Ca4Co2O7 (Cmce)

The starting structure is that of Ca4Mn2O7 (Cmce), with Mn replaced by Co.

VASP relaxed the atoms and the lattice in PBE+U, with PBE PAW potentials (O, Ca_pv, Co), a 520 eV cutoff, Gaussian smearing of 0.05 eV, U = 3.32 eV on Co d and 5×5×2 k-points along the computed cell's own vectors. r2SCAN was run once at that geometry, with no U, from the same starting spins. The spins are collinear and spin–orbit coupling is left out, so no moment has an orbital part. An atom's moment is the part within a sphere round it, so the atoms' moments needn't add up to the cell's. In a test, such moments on V to Ni lay typically 0.2 to 0.4 μB from measured ordered moments. In a test, a search of spin orders like the one below ended with antiparallel spins for three in four known antiferromagnets, and with parallel ones for seven in eight ferromagnets.

Computing times, on virtual CPUs of a shared Intel Xeon server
Method | k-points | Work | Runs | Total CPU time
PBE+U (VASP) | 5×5×2 | 1 cell of 26 atoms, relaxed | 35 | 30 h
r2SCAN (VASP) | 5×5×2 | 1 cell of 26 atoms, fixed geometry | 1 | 6.9 h
A total includes any relaxation, mostly from another method's geometry, and further runs for band edges, spin states, other properties or references, whose cells and meshes can differ.

The PBE+U formation energy is against the pure elements, each relaxed by the same method but with no U on Co. It includes the fitted corrections of Wang et al. (2021) that the Materials Project uses: −0.687 eV for each O and −1.638 eV for each Co. In a test on known compounds, such values lay typically 0.05 eV per atom from measured enthalpies, and over 0.18 in one case of ten. It doesn't show whether the crystal is stable against other compounds.

The crystal is orthorhombic (Cmce). Its 26-atom cell in extended XYZ format, in Å:
26
Lattice="6.098 -2.7073 0 6.098 2.7073 0 0 0 10.1545" pbc="T T T"
O 6.098 0 0
O 0 0 5.077
O 6.098 -2.208 8.118
O 6.098 0.499 7.114
O 6.098 -0.499 3.04
O 6.098 2.208 2.037
O 4.139 1.264 3.876
O 8.058 -1.444 1.201
O 8.058 1.444 8.954
O 4.139 -1.264 6.278
O 8.058 -1.264 6.278
O 4.139 1.444 8.954
O 8.058 1.264 3.876
O 4.139 -1.444 1.201
Ca 7.922 -1.583 3.839
Ca 4.274 1.124 1.239
Ca 4.274 -1.124 8.916
Ca 7.922 1.583 6.316
Ca 4.274 -1.583 3.839
Ca 7.922 1.124 1.239
Ca 7.922 -1.124 8.916
Ca 4.274 1.583 6.316
Co 6.098 -1.398 1.356
Co 6.098 -1.31 6.433
Co 6.098 1.31 3.721
Co 6.098 1.398 8.798

Spin moments in μB, in the same order of atoms:
PBE+U: 0.00 0.00 −0.26 −0.26 0.26 0.26 0.18 0.18 −0.18 −0.18 −0.18 −0.18 0.18 0.18 0.02 0.02 −0.02 −0.02 0.02 0.02 −0.02 −0.02 2.99 −2.99 2.99 −2.99
r2SCAN: 0.00 0.00 −0.29 −0.29 0.29 0.29 0.20 0.20 −0.20 −0.20 −0.20 −0.20 0.20 0.20 0.02 0.02 −0.02 −0.02 0.02 0.02 −0.02 −0.02 2.94 −2.94 2.94 −2.94

Property | Method and value
Net spin moment of the 26-atom cell | PBE+U gives 0.00 μB, r2SCAN gives 0.00 μB
Formation energy | PBE+U gives −2.488 eV/atom
Volume | PBE+U gives 12.90 Å³ per atom

In PBE+U the state given has antiparallel spins that cancel, and a gap at the computed k-points. Its spins started with sizes of 4 μB on Co. The crystal was first relaxed from a start with parallel spins, and two other patterns of signs were then tried at that geometry. The lower lay 65 meV per atom of Co below the first state, so it was relaxed in its turn and is the one given. The first had parallel spins, with a net moment of 16.00 μB for this cell. An order that wasn't tried may lie lower. The same was done from low starting moments on Co, which ended 19 meV per atom higher, with up to 0.7 μB on Co. The relaxation kept the symmetry of the atoms and their starting spins. Any distortions of under 0.02 Å were then averaged out.